Relaxed structures from a DFT study of interstitial Li in MoS2 (P63/mmc)

They can include metastable forms and reference structures, such as a clean host or a free molecule. Learned potentials proposed many of the starting structures, and made any amorphous part.

A periodic cell (LiMo18S36, charge +1), relaxed in r2SCAN+rVV10:
55
Lattice="9.5196 0 0 4.7598 8.2442 0 0 0 12.4361" pbc="T T T"
Li 14.261 8.228 0.018
S 1.598 0.931 1.614
S 4.763 0.924 1.597
S 7.923 0.936 1.614
S 3.176 3.671 1.598
S 6.348 3.671 1.596
S 9.524 3.672 1.6
S 4.763 6.393 1.616
S 7.936 6.419 1.598
S 11.108 6.418 1.599
Mo 3.177 1.838 3.151
Mo 6.337 1.84 3.151
Mo 9.517 1.841 3.162
Mo 4.757 4.569 3.154
Mo 7.931 4.582 3.151
Mo 11.105 4.582 3.153
Mo 6.348 7.326 3.16
Mo 9.517 7.331 3.15
Mo 12.686 7.326 3.159
S 1.594 0.924 4.707
S 4.762 0.923 4.705
S 7.929 0.923 4.707
S 3.175 3.666 4.709
S 6.35 3.669 4.708
S 9.521 3.675 4.708
S 4.761 6.41 4.708
S 7.938 6.416 4.706
S 11.107 6.418 4.707
S 3.174 1.829 7.721
S 6.342 1.83 7.721
S 9.518 1.833 7.721
S 4.758 4.572 7.722
S 7.932 4.576 7.722
S 11.102 4.576 7.721
S 6.349 7.321 7.723
S 9.517 7.322 7.722
S 12.687 7.32 7.723
Mo 1.595 0.918 9.269
Mo 4.763 0.915 9.277
Mo 7.93 0.918 9.269
Mo 3.175 3.664 9.276
Mo 6.35 3.663 9.277
Mo 9.522 3.672 9.277
Mo 4.763 6.404 9.27
Mo 7.943 6.407 9.278
Mo 11.1 6.406 9.277
S 3.172 1.828 10.828
S 6.344 1.828 10.829
S 9.518 1.843 10.813
S 4.757 4.571 10.829
S 7.931 4.574 10.833
S 11.103 4.574 10.831
S 6.358 7.315 10.814
S 9.518 7.322 10.831
S 12.678 7.316 10.812

A periodic cell (LiMo18S36, charge -1), relaxed in r2SCAN+rVV10:
55
Lattice="9.5196 0 0 4.7598 8.2442 0 0 0 12.4361" pbc="T T T"
Li 3.168 1.845 0.41
S 7.922 0.921 1.637
S 3.167 3.746 1.633
S 6.356 3.662 1.626
S 9.52 3.66 1.634
S 4.759 6.41 1.639
S 7.92 6.402 1.622
S 11.118 6.406 1.623
S 1.558 0.889 1.669
S 4.793 0.877 1.677
Mo 9.507 1.826 3.201
Mo 3.163 1.895 3.212
Mo 6.353 1.85 3.204
Mo 4.769 4.574 3.198
Mo 7.928 4.59 3.184
Mo 11.107 4.6 3.202
Mo 6.347 7.3 3.204
Mo 9.513 7.258 3.2
Mo 12.684 7.33 3.191
S 4.749 0.902 4.742
S 1.605 0.915 4.752
S 7.926 0.916 4.761
S 3.173 3.694 4.772
S 6.367 3.669 4.758
S 9.513 3.664 4.756
S 4.756 6.409 4.756
S 7.924 6.398 4.761
S 11.124 6.411 4.767
S 3.164 1.832 7.666
S 6.373 1.834 7.681
S 9.501 1.838 7.686
S 4.772 4.599 7.682
S 7.925 4.576 7.703
S 11.095 4.589 7.679
S 6.346 7.306 7.677
S 9.523 7.313 7.685
S 12.68 7.321 7.699
Mo 1.568 0.885 9.216
Mo 4.789 0.916 9.215
Mo 3.174 3.695 9.214
Mo 7.935 0.9 9.257
Mo 6.349 3.66 9.255
Mo 9.528 3.681 9.257
Mo 4.761 6.428 9.258
Mo 7.931 6.408 9.252
Mo 11.109 6.399 9.259
S 3.167 1.833 10.669
S 6.349 1.825 10.811
S 9.529 1.828 10.803
S 4.753 4.582 10.805
S 7.927 4.581 10.819
S 11.121 4.576 10.815
S 6.354 7.331 10.816
S 9.519 7.339 10.804
S 12.685 7.323 10.828

A periodic cell (LiMo18S36, atomic moments summing to 0.8 μB), relaxed in r2SCAN+rVV10:
55
Lattice="9.5196 0 0 4.7598 8.2442 0 0 0 12.4361" pbc="T T T"
Li 3.171 1.841 0.404
S 7.928 0.922 1.645
S 6.351 3.665 1.633
S 9.522 3.664 1.634
S 4.761 6.414 1.639
S 7.928 6.403 1.632
S 11.107 6.408 1.635
S 1.552 0.892 1.675
S 4.796 0.884 1.677
S 3.174 3.732 1.656
Mo 6.351 1.849 3.205
Mo 9.506 1.841 3.204
Mo 3.166 1.868 3.217
Mo 4.774 4.588 3.202
Mo 7.932 4.578 3.187
Mo 11.1 4.59 3.203
Mo 6.344 7.296 3.204
Mo 9.511 7.281 3.203
Mo 12.685 7.321 3.193
S 4.757 0.906 4.749
S 1.592 0.912 4.751
S 7.929 0.914 4.755
S 3.178 3.686 4.763
S 6.36 3.67 4.756
S 9.516 3.668 4.757
S 4.756 6.414 4.757
S 7.93 6.397 4.757
S 11.114 6.411 4.76
S 3.17 1.832 7.665
S 6.366 1.836 7.683
S 9.5 1.836 7.684
S 4.773 4.593 7.684
S 7.931 4.578 7.703
S 11.092 4.59 7.683
S 6.342 7.31 7.682
S 9.522 7.311 7.684
S 12.688 7.325 7.702
Mo 1.567 0.9 9.213
Mo 4.787 0.907 9.212
Mo 3.176 3.693 9.212
Mo 7.935 0.913 9.256
Mo 6.349 3.663 9.253
Mo 9.526 3.667 9.253
Mo 4.763 6.417 9.255
Mo 7.935 6.415 9.251
Mo 11.108 6.41 9.255
S 3.172 1.831 10.666
S 6.342 1.825 10.804
S 9.527 1.825 10.803
S 4.753 4.577 10.802
S 7.933 4.579 10.812
S 11.115 4.575 10.805
S 6.348 7.334 10.804
S 9.52 7.335 10.802
S 12.69 7.325 10.818

A periodic cell (LiMo18S36, charge +1), relaxed in r2SCAN+rVV10:
55
Lattice="9.5196 0 0 4.7598 8.2442 0 0 0 12.4361" pbc="T T T"
S 1.601 0.907 1.547
S 4.773 0.916 1.55
S 7.943 0.906 1.549
S 3.191 3.658 1.548
S 6.356 3.658 1.548
S 9.533 3.652 1.545
S 7.942 6.411 1.547
S 11.125 6.411 1.548
S 4.772 6.408 1.551
Mo 3.182 1.823 3.106
Mo 6.357 1.823 3.107
Mo 9.53 1.807 3.1
Mo 4.77 4.572 3.107
Mo 7.936 4.569 3.093
Mo 11.124 4.569 3.092
Mo 6.349 7.323 3.106
Mo 9.53 7.326 3.095
Mo 12.71 7.323 3.107
S 9.537 3.634 4.628
S 7.939 6.418 4.644
S 11.127 6.414 4.646
S 1.599 0.908 4.662
S 4.773 0.912 4.66
S 7.948 0.91 4.662
S 3.187 3.659 4.659
S 6.361 3.659 4.66
S 4.774 6.407 4.663
Li 9.475 5.303 6.272
S 3.184 1.853 7.858
S 6.358 1.853 7.861
S 9.532 1.853 7.862
S 4.771 4.598 7.865
S 7.919 4.596 7.893
S 11.137 4.598 7.884
S 6.356 7.35 7.863
S 9.53 7.36 7.873
S 12.707 7.35 7.864
Mo 1.602 0.941 9.416
Mo 4.774 0.947 9.415
Mo 7.947 0.941 9.417
Mo 3.198 3.682 9.421
Mo 6.349 3.68 9.424
Mo 9.533 3.68 9.429
Mo 4.776 6.436 9.419
Mo 7.941 6.443 9.429
Mo 11.126 6.441 9.427
S 3.186 1.849 10.972
S 6.355 1.846 10.975
S 9.533 1.849 10.975
S 4.769 4.598 10.979
S 7.939 4.599 10.977
S 11.122 4.599 10.974
S 6.355 7.353 10.975
S 9.531 7.355 10.974
S 12.708 7.351 10.974

A periodic cell (LiMo38S76, charge +1), relaxed in r2SCAN+rVV10:
115
Lattice="-11.1062 -8.2442 0 1.5866 -13.7404 0 -3.1732 -5.4962 12.4361" pbc="T T T"
Li 1.573 -13.75 0.012
S -7.917 -21.056 1.601
S -9.519 -18.319 1.58
S -6.34 -18.312 1.574
S -7.932 -15.573 1.571
S -4.757 -15.565 1.57
S -1.586 -15.568 1.58
S -9.519 -12.83 1.575
S -6.352 -12.82 1.571
S -3.182 -12.817 1.574
S -0.016 -12.811 1.602
S -11.106 -10.092 1.603
S -7.935 -10.073 1.581
S -4.765 -10.07 1.571
S -1.593 -10.068 1.574
S -6.341 -7.322 1.574
S -3.174 -7.325 1.569
S 0 -7.33 1.571
S -4.756 -4.574 1.571
S -1.588 -4.584 1.574
Mo -6.332 -20.139 3.136
Mo -7.929 -17.401 3.132
Mo -4.755 -17.396 3.127
Mo -9.518 -14.657 3.128
Mo -6.346 -14.652 3.127
Mo -3.174 -14.648 3.131
Mo -11.106 -11.921 3.137
Mo -7.935 -11.906 3.132
Mo -4.765 -11.902 3.128
Mo -1.601 -11.895 3.136
Mo -6.347 -9.153 3.132
Mo -3.176 -9.153 3.128
Mo -0.001 -9.157 3.132
Mo -4.756 -6.406 3.127
Mo -1.587 -6.412 3.128
Mo -3.171 -3.66 3.132
Mo -9.519 -20.14 3.15
Mo -0.006 -14.655 3.15
Mo -9.512 -9.16 3.151
S -7.924 -21.06 4.697
S -9.519 -18.311 4.694
S -6.339 -18.311 4.689
S -3.172 -18.316 4.685
S -11.107 -15.572 4.686
S -7.93 -15.57 4.685
S -4.761 -15.566 4.685
S -1.593 -15.571 4.694
S -9.518 -12.831 4.69
S -6.348 -12.823 4.685
S -3.183 -12.817 4.689
S -0.01 -12.816 4.697
S -11.107 -10.084 4.698
S -7.928 -10.077 4.695
S -4.762 -10.072 4.686
S -1.594 -10.068 4.689
S -6.34 -7.322 4.689
S -3.174 -7.325 4.685
S -1.589 -4.586 4.69
S -11.105 -22.895 7.745
S -9.52 -20.155 7.749
S -6.354 -20.158 7.745
S -11.1 -17.412 7.745
S -7.932 -17.408 7.749
S -4.766 -17.403 7.739
S -1.586 -17.396 7.736
S -12.684 -14.665 7.736
S -9.511 -14.663 7.745
S -6.345 -14.657 7.749
S -3.175 -14.649 7.745
S -11.1 -11.909 7.74
S -7.933 -11.914 7.749
S -4.763 -11.911 7.749
S -1.587 -11.909 7.749
S -9.521 -9.164 7.749
S -6.355 -9.169 7.745
S -3.175 -9.17 7.74
S -4.769 -6.42 7.736
Mo -9.523 -23.82 9.302
Mo -11.107 -21.069 9.306
Mo -7.938 -21.074 9.306
Mo -12.693 -18.323 9.303
Mo -9.518 -18.327 9.306
Mo -6.347 -18.327 9.302
Mo -3.181 -18.32 9.282
Mo -11.094 -15.585 9.298
Mo -7.929 -15.578 9.306
Mo -4.759 -15.574 9.302
Mo -1.588 -15.56 9.297
Mo -12.687 -12.825 9.283
Mo -9.52 -12.832 9.303
Mo -6.348 -12.829 9.308
Mo -3.176 -12.823 9.306
Mo -7.938 -10.085 9.306
Mo -4.764 -10.08 9.302
Mo -6.362 -7.341 9.298
Mo -3.175 -7.34 9.283
S -1.587 -17.39 10.831
S -12.678 -14.668 10.832
S -4.776 -6.424 10.83
S -11.106 -22.897 10.86
S -7.938 -22.906 10.863
S -12.693 -20.151 10.863
S -9.52 -20.156 10.865
S -6.353 -20.158 10.86
S -11.101 -17.412 10.86
S -7.928 -17.41 10.863
S -4.758 -17.408 10.853
S -9.512 -14.663 10.86
S -6.342 -14.66 10.863
S -3.175 -14.651 10.859
S -11.108 -11.913 10.854
S -7.937 -11.915 10.864
S -4.762 -11.907 10.863
S -6.354 -9.168 10.86
S -3.174 -9.161 10.854

A periodic cell (LiMo38S76, charge +1), relaxed in r2SCAN+rVV10:
115
Lattice="-11.1062 -8.2442 0 1.5866 -13.7404 0 -3.1732 -5.4962 12.4361" pbc="T T T"
S -7.924 -21.077 1.541
S -9.517 -18.337 1.546
S -6.348 -18.333 1.546
S -7.935 -15.589 1.546
S -4.771 -15.584 1.541
S -1.598 -15.581 1.53
S -9.513 -12.843 1.534
S -6.348 -12.838 1.545
S -3.181 -12.834 1.541
S 0 -12.832 1.535
S -11.096 -10.084 1.529
S -7.924 -10.088 1.541
S -4.76 -10.092 1.547
S -1.587 -10.095 1.545
S -3.175 -7.355 1.54
S 0.002 -7.355 1.54
S -6.344 -7.343 1.546
S -4.767 -4.598 1.535
S -1.587 -4.606 1.53
Mo -9.516 -20.169 3.097
Mo -6.341 -20.163 3.102
Mo -7.933 -17.419 3.103
Mo -4.76 -17.416 3.097
Mo -9.522 -14.672 3.096
Mo -6.352 -14.669 3.102
Mo -3.188 -14.664 3.092
Mo 0.001 -14.664 3.076
Mo -11.099 -11.925 3.076
Mo -7.933 -11.92 3.097
Mo -4.763 -11.921 3.103
Mo -1.588 -11.925 3.097
Mo -9.506 -9.167 3.092
Mo -6.342 -9.174 3.103
Mo -3.173 -9.18 3.102
Mo 0.002 -9.181 3.101
Mo -4.756 -6.428 3.097
Mo -1.586 -6.444 3.09
Mo -3.18 -3.681 3.076
S -3.17 -18.333 4.646
S -1.6 -15.577 4.625
S -9.523 -12.837 4.646
S 0.001 -12.844 4.647
S -11.094 -10.082 4.627
S -1.585 -4.614 4.62
S -7.927 -21.08 4.654
S -9.518 -18.341 4.657
S -6.343 -18.332 4.658
S -11.106 -15.596 4.652
S -7.939 -15.586 4.657
S -4.767 -15.585 4.654
S -6.352 -12.837 4.658
S -3.178 -12.837 4.654
S -7.929 -10.089 4.655
S -4.759 -10.092 4.66
S -1.586 -10.098 4.657
S -6.34 -7.34 4.658
S -3.173 -7.35 4.654
Li -1.612 -2.845 6.222
S -11.107 -22.876 7.809
S -9.521 -20.136 7.783
S -6.353 -20.144 7.781
S -11.108 -17.386 7.78
S -7.934 -17.392 7.778
S -4.766 -17.396 7.785
S -1.607 -17.4 7.818
S -12.695 -14.64 7.793
S -9.515 -14.647 7.785
S -6.341 -14.648 7.781
S -3.17 -14.647 7.792
S -11.089 -11.903 7.816
S -7.927 -11.9 7.785
S -4.756 -11.898 7.781
S -1.588 -11.89 7.784
S -9.524 -9.151 7.791
S -6.352 -9.152 7.781
S -3.177 -9.143 7.781
S -4.768 -6.405 7.786
Mo -7.937 -21.057 9.341
Mo -11.108 -21.043 9.345
Mo -12.696 -18.304 9.336
Mo -9.521 -18.305 9.336
Mo -6.352 -18.311 9.337
Mo -3.191 -18.319 9.349
Mo -11.106 -15.559 9.342
Mo -7.931 -15.564 9.336
Mo -4.76 -15.565 9.342
Mo -9.505 -12.822 9.348
Mo -6.342 -12.815 9.337
Mo -3.172 -12.812 9.341
Mo -7.935 -10.069 9.342
Mo -4.762 -10.065 9.336
Mo -6.353 -7.322 9.337
Mo -3.178 -7.316 9.343
Mo -9.515 -23.801 9.362
Mo -1.593 -15.557 9.362
Mo -12.693 -12.82 9.362
S -11.107 -22.876 10.909
S -7.927 -22.885 10.903
S -12.695 -20.131 10.896
S -9.52 -20.131 10.896
S -6.351 -20.141 10.893
S -11.107 -17.391 10.893
S -7.935 -17.393 10.892
S -4.771 -17.396 10.899
S -1.598 -17.399 10.909
S -12.694 -14.651 10.904
S -9.512 -14.651 10.898
S -6.345 -14.646 10.893
S -3.18 -14.64 10.903
S -11.096 -11.902 10.908
S -7.923 -11.901 10.898
S -4.758 -11.895 10.892
S -6.347 -9.152 10.893
S -3.177 -9.149 10.893
S -4.771 -6.409 10.899

A periodic cell (LiMo18S36, charge +1), relaxed in r2SCAN+rVV10:
55
Lattice="9.5196 0 0 4.7598 8.2442 0 0 0 12.4361" pbc="T T T"
S 1.576 0.901 1.443
S 4.732 0.9 1.442
S 7.914 0.903 1.441
S 3.154 3.635 1.442
S 6.329 3.645 1.441
S 9.496 3.645 1.442
S 4.746 6.389 1.441
S 7.913 6.388 1.442
S 11.081 6.389 1.44
Mo 3.152 1.809 3.01
Mo 6.31 1.815 2.993
Mo 9.511 1.813 2.994
Mo 4.736 4.541 2.993
Mo 11.086 4.542 2.993
Mo 7.91 4.556 3.004
Mo 6.335 7.314 2.993
Mo 9.485 7.314 2.992
Mo 12.67 7.304 2.978
S 7.913 0.941 4.523
S 4.78 6.368 4.522
S 11.048 6.369 4.522
S 1.57 0.896 4.561
S 4.741 0.896 4.561
S 3.155 3.643 4.561
S 6.324 3.641 4.558
S 9.505 3.641 4.556
S 7.915 6.396 4.555
Li 12.675 7.306 5.816
S 3.144 1.828 7.827
S 6.324 1.823 7.835
S 9.481 1.823 7.836
S 4.73 4.584 7.835
S 7.901 4.574 7.823
S 11.075 4.585 7.837
S 6.308 7.318 7.836
S 9.497 7.317 7.837
S 12.663 7.325 7.981
Mo 1.559 0.914 9.384
Mo 4.736 0.913 9.385
Mo 7.907 0.943 9.428
Mo 3.147 3.665 9.385
Mo 6.317 3.66 9.382
Mo 9.494 3.661 9.382
Mo 4.758 6.396 9.428
Mo 7.906 6.411 9.382
Mo 11.056 6.397 9.428
S 3.145 1.827 10.932
S 7.902 4.574 10.931
S 6.302 1.839 10.953
S 9.506 1.839 10.953
S 4.734 4.556 10.953
S 11.071 4.556 10.952
S 6.336 7.33 10.952
S 9.471 7.327 10.952
S 12.664 7.323 10.974

A periodic cell (LiMo18S36, charge +1), relaxed in HSE06:
55
Lattice="9.5196 0 0 4.7598 8.2442 0 0 0 12.4361" pbc="T T T"
Li 14.261 8.228 0.018
S 1.596 0.93 1.633
S 4.761 0.923 1.616
S 7.922 0.934 1.633
S 3.174 3.669 1.617
S 6.346 3.669 1.615
S 9.522 3.67 1.619
S 4.762 6.392 1.635
S 7.934 6.418 1.617
S 11.106 6.416 1.618
Mo 3.177 1.838 3.151
Mo 6.337 1.839 3.151
Mo 9.517 1.841 3.162
Mo 4.757 4.569 3.154
Mo 7.931 4.582 3.151
Mo 11.105 4.582 3.153
Mo 6.348 7.326 3.16
Mo 9.517 7.331 3.15
Mo 12.686 7.326 3.159
S 1.593 0.923 4.688
S 4.76 0.922 4.686
S 7.928 0.922 4.688
S 3.174 3.665 4.689
S 6.349 3.667 4.689
S 9.52 3.674 4.689
S 4.76 6.409 4.689
S 7.936 6.415 4.687
S 11.105 6.417 4.688
S 3.175 1.83 7.74
S 6.344 1.831 7.74
S 9.519 1.834 7.74
S 4.759 4.573 7.741
S 7.933 4.577 7.741
S 11.103 4.577 7.74
S 6.35 7.322 7.742
S 9.518 7.323 7.741
S 12.688 7.321 7.742
Mo 1.595 0.919 9.269
Mo 4.763 0.915 9.277
Mo 7.93 0.919 9.269
Mo 3.175 3.664 9.277
Mo 6.35 3.664 9.277
Mo 9.522 3.672 9.277
Mo 4.764 6.404 9.27
Mo 7.943 6.407 9.278
Mo 11.101 6.406 9.277
S 3.173 1.829 10.809
S 6.345 1.829 10.81
S 9.52 1.844 10.794
S 4.759 4.572 10.81
S 7.933 4.575 10.814
S 11.105 4.576 10.812
S 6.359 7.316 10.795
S 9.519 7.323 10.812
S 12.679 7.317 10.793

A periodic cell (LiMo18S36, net moment 1 μB), relaxed in HSE06:
55
Lattice="9.5196 0 0 4.7598 8.2442 0 0 0 12.4361" pbc="T T T"
Li 14.266 8.234 0.016
S 1.597 0.929 1.63
S 4.76 0.923 1.618
S 7.923 0.927 1.637
S 3.173 3.669 1.621
S 6.351 3.67 1.615
S 9.519 3.67 1.625
S 4.761 6.404 1.638
S 7.934 6.415 1.628
S 11.107 6.416 1.624
Mo 3.184 1.841 3.149
Mo 6.328 1.845 3.15
Mo 9.519 1.84 3.161
Mo 4.761 4.557 3.151
Mo 7.928 4.576 3.153
Mo 11.1 4.577 3.152
Mo 6.349 7.331 3.163
Mo 9.517 7.334 3.151
Mo 12.682 7.325 3.16
S 1.595 0.928 4.688
S 4.759 0.924 4.684
S 7.926 0.923 4.68
S 3.174 3.667 4.683
S 6.349 3.668 4.688
S 9.519 3.671 4.684
S 4.759 6.409 4.681
S 7.938 6.412 4.681
S 11.104 6.414 4.684
S 3.177 1.831 7.744
S 6.341 1.83 7.743
S 9.518 1.834 7.741
S 4.758 4.574 7.739
S 7.934 4.578 7.747
S 11.105 4.58 7.744
S 6.352 7.32 7.74
S 9.518 7.319 7.741
S 12.689 7.321 7.744
Mo 1.591 0.914 9.267
Mo 4.762 0.907 9.277
Mo 7.929 0.918 9.267
Mo 3.177 3.667 9.276
Mo 6.346 3.665 9.277
Mo 9.527 3.676 9.278
Mo 4.765 6.403 9.267
Mo 7.943 6.409 9.28
Mo 11.1 6.412 9.28
S 3.173 1.829 10.804
S 6.344 1.827 10.807
S 9.518 1.836 10.798
S 4.758 4.575 10.809
S 7.932 4.574 10.809
S 11.106 4.578 10.81
S 6.352 7.318 10.799
S 9.518 7.321 10.816
S 12.687 7.32 10.795

A periodic cell (LiMo18S36, charge -1), relaxed in HSE06:
55
Lattice="9.5196 0 0 4.7598 8.2442 0 0 0 12.4361" pbc="T T T"
Li 3.176 1.844 0.422
S 3.176 3.755 1.63
S 7.924 6.39 1.65
S 11.116 6.405 1.647
S 1.569 0.887 1.693
S 4.776 0.877 1.7
S 7.93 0.924 1.667
S 6.344 3.66 1.652
S 9.526 3.666 1.651
S 4.753 6.411 1.652
Mo 6.344 1.847 3.197
Mo 9.515 1.846 3.195
Mo 3.153 1.942 3.201
Mo 4.758 4.592 3.19
Mo 7.925 4.57 3.18
Mo 11.125 4.593 3.192
Mo 9.513 7.239 3.195
Mo 6.334 7.261 3.195
Mo 12.684 7.312 3.187
S 1.609 0.905 4.706
S 4.734 0.901 4.703
S 7.931 0.919 4.722
S 6.352 3.668 4.722
S 9.521 3.672 4.722
S 4.75 6.409 4.728
S 7.924 6.386 4.725
S 11.122 6.404 4.734
S 3.182 3.711 4.756
S 3.168 1.831 7.702
S 6.368 1.834 7.714
S 9.502 1.833 7.716
S 4.769 4.598 7.713
S 7.934 4.579 7.731
S 11.097 4.594 7.711
S 6.342 7.31 7.704
S 9.524 7.312 7.713
S 12.687 7.324 7.725
Mo 1.568 0.887 9.229
Mo 4.782 0.903 9.227
Mo 3.177 3.697 9.227
Mo 7.938 0.895 9.263
Mo 6.351 3.674 9.258
Mo 9.536 3.674 9.259
Mo 4.762 6.425 9.261
Mo 7.93 6.422 9.255
Mo 11.113 6.415 9.261
S 3.169 1.833 10.682
S 6.345 1.827 10.787
S 9.526 1.827 10.788
S 4.753 4.582 10.787
S 7.934 4.584 10.791
S 11.116 4.582 10.789
S 6.35 7.329 10.797
S 9.52 7.335 10.788
S 12.69 7.321 10.808

A periodic cell (LiMo18S36, net moment 1 μB), relaxed in HSE06:
55
Lattice="9.5196 0 0 4.7598 8.2442 0 0 0 12.4361" pbc="T T T"
Li 3.17 1.844 0.417
S 1.555 0.887 1.702
S 4.788 0.884 1.7
S 7.931 0.923 1.67
S 3.178 3.738 1.675
S 6.343 3.662 1.664
S 9.525 3.664 1.661
S 4.761 6.419 1.658
S 7.932 6.395 1.659
S 11.107 6.412 1.664
Mo 6.352 1.84 3.204
Mo 9.504 1.844 3.204
Mo 3.159 1.889 3.215
Mo 4.772 4.604 3.2
Mo 7.929 4.565 3.188
Mo 11.096 4.591 3.201
Mo 6.346 7.271 3.203
Mo 9.51 7.269 3.204
Mo 12.69 7.32 3.193
S 1.589 0.903 4.718
S 4.751 0.904 4.719
S 7.93 0.916 4.728
S 3.179 3.699 4.74
S 6.349 3.667 4.727
S 9.519 3.668 4.729
S 4.755 6.418 4.737
S 7.93 6.388 4.731
S 11.112 6.412 4.731
S 3.174 1.832 7.687
S 6.364 1.836 7.705
S 9.503 1.834 7.706
S 4.774 4.592 7.707
S 7.934 4.579 7.724
S 11.093 4.591 7.706
S 6.342 7.313 7.706
S 9.524 7.312 7.705
S 12.691 7.327 7.726
Mo 1.573 0.909 9.216
Mo 4.784 0.907 9.215
Mo 3.176 3.689 9.216
Mo 7.936 0.92 9.255
Mo 6.35 3.666 9.252
Mo 9.526 3.664 9.251
Mo 4.766 6.414 9.254
Mo 7.936 6.418 9.25
Mo 11.107 6.413 9.254
S 3.174 1.831 10.667
S 6.34 1.826 10.78
S 9.527 1.824 10.78
S 4.752 4.576 10.779
S 7.934 4.58 10.786
S 11.114 4.575 10.78
S 6.346 7.336 10.779
S 9.52 7.335 10.78
S 12.692 7.326 10.789

A periodic cell (LiMo18S36, charge +1), relaxed in DD-RSH-CAM:
55
Lattice="9.5196 0 0 4.7598 8.2442 0 0 0 12.4361" pbc="T T T"
Li 14.261 8.228 0.018
S 1.596 0.93 1.633
S 4.761 0.923 1.617
S 7.922 0.935 1.633
S 3.174 3.669 1.617
S 6.347 3.67 1.616
S 9.522 3.671 1.619
S 4.762 6.392 1.635
S 7.934 6.418 1.618
S 11.107 6.416 1.618
Mo 3.177 1.837 3.151
Mo 6.336 1.839 3.151
Mo 9.517 1.841 3.162
Mo 4.757 4.569 3.154
Mo 7.931 4.582 3.151
Mo 11.105 4.581 3.153
Mo 6.348 7.326 3.16
Mo 9.516 7.331 3.15
Mo 12.686 7.325 3.159
S 1.593 0.923 4.688
S 4.76 0.922 4.686
S 7.928 0.922 4.688
S 3.174 3.666 4.689
S 6.349 3.668 4.689
S 9.52 3.674 4.689
S 4.76 6.409 4.689
S 7.936 6.415 4.686
S 11.105 6.417 4.687
S 3.175 1.83 7.741
S 6.344 1.831 7.741
S 9.519 1.834 7.741
S 4.759 4.573 7.742
S 7.933 4.577 7.741
S 11.103 4.577 7.74
S 6.35 7.322 7.742
S 9.518 7.323 7.742
S 12.688 7.321 7.742
Mo 1.595 0.919 9.269
Mo 4.764 0.916 9.277
Mo 7.93 0.919 9.269
Mo 3.175 3.664 9.277
Mo 6.35 3.664 9.277
Mo 9.522 3.672 9.277
Mo 4.764 6.404 9.27
Mo 7.943 6.407 9.278
Mo 11.101 6.407 9.277
S 3.173 1.829 10.809
S 6.345 1.829 10.81
S 9.519 1.844 10.793
S 4.758 4.572 10.809
S 7.932 4.575 10.814
S 11.105 4.576 10.812
S 6.359 7.316 10.795
S 9.519 7.323 10.812
S 12.679 7.317 10.793

A periodic cell (LiMo18S36, net moment 1 μB), relaxed in DD-RSH-CAM:
55
Lattice="9.5196 0 0 4.7598 8.2442 0 0 0 12.4361" pbc="T T T"
Li 14.266 8.234 0.011
S 1.597 0.929 1.63
S 4.76 0.923 1.617
S 7.924 0.927 1.636
S 3.173 3.669 1.621
S 6.351 3.67 1.616
S 9.519 3.67 1.625
S 4.762 6.405 1.637
S 7.934 6.415 1.628
S 11.107 6.417 1.624
Mo 3.182 1.839 3.149
Mo 6.33 1.843 3.15
Mo 9.519 1.839 3.162
Mo 4.76 4.56 3.151
Mo 7.929 4.576 3.153
Mo 11.1 4.578 3.152
Mo 6.349 7.332 3.163
Mo 9.518 7.335 3.152
Mo 12.683 7.326 3.161
S 1.595 0.928 4.689
S 4.76 0.924 4.685
S 7.926 0.924 4.682
S 3.174 3.666 4.683
S 6.349 3.667 4.687
S 9.519 3.671 4.685
S 4.76 6.409 4.682
S 7.938 6.413 4.683
S 11.104 6.415 4.685
S 3.178 1.832 7.745
S 6.341 1.83 7.744
S 9.517 1.835 7.743
S 4.758 4.572 7.739
S 7.934 4.578 7.748
S 11.106 4.58 7.745
S 6.352 7.32 7.742
S 9.517 7.318 7.741
S 12.688 7.321 7.745
Mo 1.593 0.915 9.266
Mo 4.763 0.905 9.277
Mo 7.929 0.919 9.267
Mo 3.179 3.668 9.276
Mo 6.346 3.668 9.277
Mo 9.527 3.679 9.278
Mo 4.765 6.4 9.267
Mo 7.943 6.408 9.28
Mo 11.098 6.412 9.28
S 3.174 1.83 10.802
S 6.344 1.828 10.804
S 9.517 1.837 10.795
S 4.757 4.574 10.808
S 7.932 4.574 10.808
S 11.107 4.578 10.808
S 6.352 7.317 10.796
S 9.517 7.32 10.815
S 12.687 7.32 10.793

A periodic cell (LiMo18S36, charge -1), relaxed in DD-RSH-CAM:
55
Lattice="9.5196 0 0 4.7598 8.2442 0 0 0 12.4361" pbc="T T T"
Li 3.177 1.843 0.42
S 6.347 3.661 1.65
S 3.174 3.751 1.635
S 7.923 6.394 1.648
S 11.115 6.404 1.648
S 1.566 0.888 1.69
S 4.78 0.878 1.697
S 7.928 0.923 1.666
S 9.524 3.665 1.65
S 4.754 6.411 1.653
Mo 6.345 1.849 3.197
Mo 9.513 1.845 3.194
Mo 3.155 1.927 3.2
Mo 4.761 4.589 3.189
Mo 7.926 4.574 3.18
Mo 11.12 4.591 3.193
Mo 9.511 7.245 3.195
Mo 6.335 7.269 3.195
Mo 12.684 7.312 3.187
S 1.607 0.908 4.71
S 4.739 0.902 4.706
S 7.93 0.918 4.723
S 6.355 3.669 4.723
S 9.519 3.671 4.723
S 4.752 6.409 4.727
S 7.924 6.39 4.725
S 11.121 6.404 4.733
S 3.181 3.706 4.751
S 3.166 1.831 7.702
S 6.369 1.834 7.714
S 9.502 1.834 7.717
S 4.769 4.598 7.712
S 7.932 4.579 7.732
S 11.097 4.593 7.711
S 6.342 7.309 7.703
S 9.524 7.312 7.713
S 12.685 7.322 7.724
Mo 1.569 0.883 9.229
Mo 4.782 0.905 9.227
Mo 3.177 3.698 9.227
Mo 7.938 0.894 9.263
Mo 6.352 3.674 9.258
Mo 9.536 3.678 9.26
Mo 4.761 6.425 9.262
Mo 7.929 6.421 9.255
Mo 11.112 6.413 9.262
S 3.168 1.833 10.681
S 6.347 1.827 10.787
S 9.526 1.827 10.787
S 4.754 4.582 10.787
S 7.934 4.584 10.791
S 11.118 4.582 10.79
S 6.351 7.328 10.799
S 9.519 7.335 10.788
S 12.689 7.32 10.809
